Relaxed structures: MoReS4

A uniaxial stress strained a sheet of MoReS4 along a shortest lattice vector. Positive strain is tensile. The atoms and the rest of the lattice relaxed, so that the only stress is the imposed one.

A sheet of MoReS4, -0.5% uniaxial strain along a shortest lattice vector, relaxed in PBEsol:
6
Lattice="0 -5.4659 0 3.0685 0 0 0 0 16.2746" pbc="T T F"
S 0 -2.272 6.487
S 1.534 -4.991 6.636
Mo 1.534 -3.065 8.137
Re 0 -0.581 8.137
S 1.534 -4.991 9.638
S 0 -2.272 9.787

A sheet of MoReS4, +0.5% uniaxial strain along a shortest lattice vector, relaxed in PBEsol:
6
Lattice="0 -5.4541 0 3.0994 0 0 0 0 16.2746" pbc="T T F"
S 0 -2.269 6.496
S 1.55 -4.982 6.64
Mo 1.55 -3.059 8.137
Re 0 -0.572 8.137
S 1.55 -4.982 9.635
S 0 -2.269 9.778

A sheet of MoReS4, +1% uniaxial strain along a shortest lattice vector, relaxed in PBEsol:
6
Lattice="0 -5.4489 0 3.1148 0 0 0 0 16.2746" pbc="T T F"
S 0 -2.267 6.501
S 1.557 -4.978 6.642
Mo 1.557 -3.056 8.137
Re 0 -0.569 8.137
S 1.557 -4.978 9.633
S 0 -2.267 9.774

A sheet of MoReS4, +1% uniaxial strain along a shortest lattice vector, other dimensions held, relaxed in PBEsol:
6
Lattice="0 -5.4594 0 3.1148 0 0 0 0 16.2746" pbc="T T F"
S 0 -2.271 6.502
S 1.557 -4.988 6.644
Mo 1.557 -3.061 8.137
Re 0 -0.571 8.137
S 1.557 -4.988 9.631
S 0 -2.271 9.773
